Relaxed structures from a DFT study of Pt on Ga's site in GaN (P63mc); neutral

They can include metastable forms, forms that only their symmetry keeps from distorting, and reference structures, such as a clean host or a free molecule. Many lattices were held, and may come from another functional.

A supercell with the defect (35 Ga, 36 N and 1 Pt atoms, net moment 3 μB), relaxed in r2SCAN:
72
Lattice="9.567 0 0 4.7835 8.2853 0 0 0 10.3854" pbc="T T T"
Ga 3.207 1.849 0.005
Ga 6.365 1.849 0.005
Pt 9.569 1.843 0.03
Ga 7.963 4.616 0.005
Ga 11.176 4.616 0.005
Ga 6.384 7.351 0.005
Ga 12.755 7.35 0.005
N 3.187 1.838 1.959
N 6.375 1.838 1.959
N 4.781 4.6 1.954
N 7.97 4.601 1.959
N 11.159 4.601 1.959
N 6.376 7.362 1.958
N 9.564 7.362 1.953
N 12.752 7.362 1.959
N 9.564 1.839 2.13
Ga 1.613 0.906 2.625
Ga 4.781 0.916 2.595
Ga 7.949 0.906 2.625
Ga 3.186 3.68 2.596
Ga 6.375 3.68 2.596
Ga 9.564 3.704 2.625
Ga 4.781 6.442 2.596
Ga 7.972 6.443 2.595
Ga 11.157 6.443 2.595
N 4.786 0.92 4.548
N 3.194 3.686 4.549
N 6.379 3.686 4.549
N 4.786 6.444 4.549
N 7.977 6.448 4.548
N 11.162 6.448 4.548
N 1.608 0.917 4.576
N 7.964 0.917 4.576
N 9.57 3.697 4.576
Ga 3.2 1.847 5.193
Ga 6.372 1.847 5.193
Ga 9.57 1.844 5.183
Ga 4.786 4.605 5.193
Ga 7.968 4.611 5.193
Ga 11.171 4.611 5.193
Ga 6.382 7.358 5.193
Ga 9.569 7.367 5.194
Ga 12.757 7.358 5.193
N 3.195 1.845 7.14
N 6.366 1.845 7.141
N 9.564 1.839 7.147
N 4.781 4.6 7.149
N 7.96 4.605 7.14
N 11.169 4.605 7.141
N 6.374 7.351 7.141
N 12.754 7.351 7.14
N 9.564 7.362 7.151
Ga 1.603 0.912 7.755
Ga 4.781 0.919 7.792
Ga 7.959 0.912 7.754
Ga 3.187 3.681 7.789
Ga 6.374 3.681 7.789
Ga 9.564 3.693 7.755
Ga 4.781 6.441 7.788
Ga 7.969 6.441 7.792
Ga 11.16 6.441 7.792
N 1.714 0.856 9.688
N 4.786 0.923 9.745
N 7.859 0.855 9.688
N 3.193 3.685 9.746
N 6.38 3.685 9.746
N 9.57 3.819 9.688
N 4.786 6.445 9.746
N 7.975 6.446 9.745
N 11.164 6.446 9.745
Ga 4.786 4.605 10.384
Ga 9.569 7.367 10.381

A supercell with the defect (95 Ga, 96 N and 1 Pt atoms, net moment 3 μB), relaxed in r2SCAN:
192
Lattice="12.756 0 0 6.378 11.047 0 0 0 15.5782" pbc="T T T"
Ga 3.213 1.848 0.006
Ga 6.378 1.844 0.002
Ga 9.543 1.847 0.006
Pt 12.754 1.84 0.024
Ga 4.787 4.605 0
Ga 7.971 4.605 0
Ga 11.146 4.622 0.004
Ga 14.368 4.62 0.005
Ga 6.379 7.363 0
Ga 9.567 7.365 0.001
Ga 15.947 7.364 0.001
Ga 7.982 10.104 0.005
Ga 17.532 10.102 0.005
N 3.191 1.84 1.96
N 6.377 1.842 1.958
N 9.563 1.84 1.96
N 4.782 4.602 1.957
N 7.973 4.602 1.957
N 11.16 4.605 1.96
N 14.351 4.605 1.96
N 6.377 7.365 1.957
N 9.565 7.364 1.958
N 12.755 7.364 1.956
N 15.946 7.363 1.958
N 7.974 10.124 1.96
N 11.161 10.126 1.956
N 14.35 10.126 1.956
N 17.537 10.123 1.96
N 12.755 1.84 2.126
Ga 1.615 0.907 2.625
Ga 4.786 0.919 2.599
Ga 7.968 0.919 2.599
Ga 11.139 0.907 2.625
Ga 3.187 3.681 2.601
Ga 6.378 3.683 2.597
Ga 9.568 3.681 2.601
Ga 12.755 3.707 2.625
Ga 4.784 6.443 2.597
Ga 7.972 6.443 2.597
Ga 11.16 6.447 2.599
Ga 14.351 6.447 2.599
Ga 6.378 9.207 2.601
Ga 9.569 9.203 2.599
Ga 12.755 9.205 2.595
Ga 15.942 9.203 2.599
N 1.606 0.915 4.578
N 4.786 0.921 4.555
N 7.972 0.921 4.554
N 11.152 0.915 4.578
N 3.19 3.683 4.557
N 6.379 3.683 4.553
N 9.568 3.683 4.557
N 12.757 3.695 4.578
N 4.785 6.445 4.553
N 7.973 6.445 4.552
N 11.162 6.446 4.554
N 14.352 6.446 4.554
N 6.379 9.207 4.557
N 9.569 9.205 4.555
N 12.757 9.206 4.551
N 15.945 9.205 4.555
Ga 3.195 1.843 5.202
Ga 6.379 1.842 5.193
Ga 9.562 1.843 5.202
Ga 12.757 1.842 5.191
Ga 4.785 4.604 5.193
Ga 7.972 4.604 5.193
Ga 11.159 4.608 5.202
Ga 14.355 4.608 5.202
Ga 6.379 7.364 5.193
Ga 9.567 7.365 5.193
Ga 12.757 7.366 5.193
Ga 15.946 7.365 5.193
Ga 7.975 10.122 5.202
Ga 11.163 10.126 5.193
Ga 14.35 10.126 5.193
Ga 17.538 10.121 5.202
N 6.377 1.841 7.148
N 4.784 4.603 7.148
N 7.97 4.603 7.148
N 6.377 7.362 7.148
N 9.566 7.364 7.148
N 12.755 7.365 7.148
N 15.945 7.364 7.148
N 11.162 10.125 7.148
N 14.349 10.125 7.148
N 3.191 1.842 7.156
N 9.563 1.842 7.156
N 12.755 1.841 7.15
N 11.159 4.604 7.155
N 14.352 4.604 7.155
N 7.972 10.123 7.155
N 17.538 10.123 7.155
Ga 1.594 0.92 7.788
Ga 4.785 0.919 7.789
Ga 7.969 0.919 7.789
Ga 11.161 0.92 7.787
Ga 3.191 3.684 7.789
Ga 6.377 3.682 7.789
Ga 9.563 3.684 7.789
Ga 12.755 3.682 7.787
Ga 4.783 6.443 7.789
Ga 7.972 6.444 7.789
Ga 11.161 6.446 7.789
Ga 14.35 6.446 7.789
Ga 6.377 9.202 7.789
Ga 9.569 9.204 7.789
Ga 12.755 9.205 7.79
Ga 15.942 9.204 7.789
N 1.596 0.921 9.744
N 4.787 0.919 9.743
N 7.97 0.919 9.743
N 11.161 0.92 9.744
N 3.193 3.685 9.741
N 6.379 3.683 9.745
N 9.564 3.685 9.741
N 12.757 3.684 9.744
N 4.784 6.445 9.745
N 7.973 6.445 9.745
N 11.162 6.448 9.743
N 14.351 6.448 9.743
N 6.379 9.203 9.741
N 9.571 9.205 9.743
N 12.757 9.206 9.746
N 15.942 9.205 9.743
Ga 3.194 1.844 10.376
Ga 6.379 1.842 10.385
Ga 9.563 1.844 10.375
Ga 12.756 1.842 10.378
Ga 4.785 4.604 10.386
Ga 7.972 4.604 10.386
Ga 11.158 4.607 10.376
Ga 14.355 4.607 10.376
Ga 6.379 7.364 10.386
Ga 9.568 7.365 10.385
Ga 12.757 7.366 10.386
Ga 15.946 7.365 10.385
Ga 7.974 10.122 10.376
Ga 11.163 10.127 10.386
Ga 14.351 10.127 10.386
Ga 17.54 10.122 10.376
N 3.197 1.846 12.327
N 6.377 1.842 12.339
N 9.557 1.846 12.327
N 12.755 1.84 12.341
N 4.784 4.603 12.342
N 7.97 4.603 12.342
N 11.152 4.607 12.328
N 14.358 4.607 12.328
N 6.377 7.363 12.342
N 9.565 7.364 12.34
N 12.755 7.364 12.342
N 15.945 7.363 12.34
N 7.972 10.116 12.328
N 11.16 10.126 12.342
N 14.35 10.126 12.342
N 17.539 10.115 12.327
Ga 1.606 0.913 12.949
Ga 11.147 0.912 12.948
Ga 12.755 3.696 12.949
Ga 4.784 0.921 12.98
Ga 7.97 0.921 12.98
Ga 3.189 3.682 12.978
Ga 6.377 3.682 12.981
Ga 9.566 3.682 12.978
Ga 4.783 6.444 12.981
Ga 7.972 6.444 12.981
Ga 11.159 6.444 12.981
Ga 14.351 6.444 12.981
Ga 6.377 9.205 12.977
Ga 9.566 9.204 12.981
Ga 12.755 9.205 12.982
Ga 15.944 9.203 12.98
N 11.037 0.849 14.882
N 1.717 0.851 14.883
N 4.798 0.92 14.937
N 7.958 0.92 14.936
N 3.193 3.685 14.937
N 6.379 3.684 14.938
N 9.565 3.684 14.937
N 12.757 3.823 14.883
N 4.785 6.444 14.938
N 7.972 6.444 14.938
N 11.156 6.458 14.936
N 14.357 6.457 14.937
N 6.379 9.204 14.937
N 9.576 9.194 14.936
N 12.756 9.206 14.938
N 15.937 9.193 14.936
Ga 12.756 7.366 15.576
Ga 11.162 10.126 15.576
Ga 14.35 10.126 15.576

A supercell with the defect (35 Ga, 36 N and 1 Pt atoms, net moment 3 μB), relaxed in HSE06 with r2SCAN's correction to the forces for the k-mesh:
72
Lattice="9.5511 0 0 4.7755 8.2715 0 0 0 10.3603" pbc="T T T"
Ga 3.202 1.845 0.004
Ga 6.353 1.845 0.004
Pt 9.553 1.842 0.017
Ga 7.949 4.61 0.004
Ga 11.158 4.609 0.004
Ga 6.373 7.338 0.004
Ga 12.733 7.338 0.004
N 9.548 7.35 1.949
N 3.182 1.835 1.955
N 6.364 1.835 1.955
N 4.773 4.593 1.95
N 7.957 4.594 1.955
N 11.14 4.594 1.955
N 6.365 7.35 1.955
N 12.731 7.35 1.955
N 9.548 1.836 2.112
Ga 1.608 0.906 2.616
Ga 4.773 0.915 2.589
Ga 7.938 0.906 2.616
Ga 3.181 3.674 2.589
Ga 6.365 3.674 2.589
Ga 9.549 3.696 2.617
Ga 4.773 6.431 2.589
Ga 7.959 6.433 2.589
Ga 11.138 6.432 2.589
N 4.778 0.919 4.539
N 3.188 3.679 4.539
N 6.368 3.679 4.539
N 4.778 6.433 4.539
N 7.964 6.437 4.539
N 11.144 6.437 4.539
N 1.605 0.915 4.565
N 7.952 0.915 4.565
N 9.554 3.69 4.565
Ga 3.194 1.844 5.18
Ga 6.362 1.844 5.18
Ga 9.553 1.84 5.171
Ga 4.778 4.597 5.18
Ga 7.955 4.603 5.179
Ga 11.152 4.602 5.18
Ga 6.371 7.346 5.179
Ga 12.736 7.346 5.179
Ga 9.553 7.355 5.181
N 3.19 1.842 7.124
N 6.356 1.842 7.125
N 9.549 1.836 7.132
N 4.773 4.593 7.133
N 7.947 4.597 7.124
N 11.15 4.597 7.125
N 6.364 7.339 7.125
N 9.548 7.35 7.134
N 12.733 7.339 7.124
Ga 1.601 0.91 7.736
Ga 7.946 0.91 7.736
Ga 9.548 3.687 7.736
Ga 4.773 0.918 7.772
Ga 3.182 3.675 7.769
Ga 6.364 3.675 7.769
Ga 4.773 6.43 7.769
Ga 7.956 6.431 7.772
Ga 11.141 6.431 7.772
N 1.706 0.856 9.669
N 4.778 0.921 9.722
N 7.851 0.857 9.668
N 3.187 3.679 9.723
N 6.369 3.679 9.723
N 9.553 3.808 9.668
N 4.778 6.434 9.723
N 7.962 6.436 9.723
N 11.145 6.436 9.722
Ga 4.778 4.597 10.358
Ga 9.553 7.355 10.355

A supercell with the defect (35 Ga, 36 N and 1 Pt atoms, net moment 3 μB), relaxed in PBEsol with r2SCAN's correction to the forces for the k-mesh:
72
Lattice="9.5416 0 0 4.7708 8.2633 0 0 0 10.3637" pbc="T T T"
Ga 3.195 1.846 0.006
Ga 6.352 1.846 0.006
Pt 9.543 1.84 0.033
Ga 4.774 4.593 -0.001
Ga 7.942 4.601 0.005
Ga 11.147 4.6 0.006
Ga 6.364 7.334 0.005
Ga 12.724 7.333 0.006
N 4.768 4.588 1.95
N 9.539 7.342 1.949
N 3.178 1.833 1.954
N 6.357 1.833 1.954
N 7.949 4.589 1.954
N 11.129 4.589 1.954
N 6.359 7.342 1.954
N 12.718 7.342 1.954
N 9.539 1.833 2.116
Ga 1.608 0.904 2.617
Ga 4.768 0.913 2.59
Ga 7.928 0.904 2.617
Ga 3.177 3.67 2.591
Ga 6.359 3.67 2.591
Ga 9.539 3.694 2.617
Ga 4.768 6.425 2.591
Ga 7.951 6.426 2.59
Ga 11.127 6.426 2.59
N 4.774 0.918 4.539
N 3.185 3.676 4.539
N 6.363 3.676 4.539
N 4.774 6.427 4.539
N 7.957 6.431 4.539
N 11.133 6.431 4.539
N 1.604 0.914 4.565
N 7.944 0.914 4.565
N 9.545 3.687 4.565
Ga 3.191 1.842 5.182
Ga 6.355 1.842 5.183
Ga 9.544 1.839 5.17
Ga 4.774 4.593 5.182
Ga 7.947 4.599 5.182
Ga 11.142 4.598 5.182
Ga 6.365 7.339 5.182
Ga 9.544 7.348 5.184
Ga 12.724 7.338 5.182
N 3.186 1.84 7.126
N 6.349 1.84 7.126
N 9.538 1.833 7.128
N 4.768 4.588 7.133
N 7.938 4.592 7.126
N 11.139 4.592 7.126
N 6.357 7.332 7.126
N 9.539 7.342 7.135
N 12.72 7.331 7.126
Ga 1.596 0.911 7.74
Ga 7.939 0.91 7.739
Ga 9.539 3.68 7.739
Ga 4.768 0.917 7.777
Ga 3.179 3.671 7.773
Ga 6.357 3.671 7.773
Ga 4.768 6.423 7.773
Ga 7.948 6.424 7.777
Ga 11.13 6.424 7.777
N 1.701 0.859 9.669
N 4.774 0.921 9.725
N 7.845 0.857 9.669
N 3.185 3.676 9.724
N 6.363 3.676 9.725
N 9.545 3.8 9.669
N 4.774 6.428 9.725
N 7.955 6.43 9.725
N 11.135 6.429 9.725
Ga 9.544 7.348 10.36
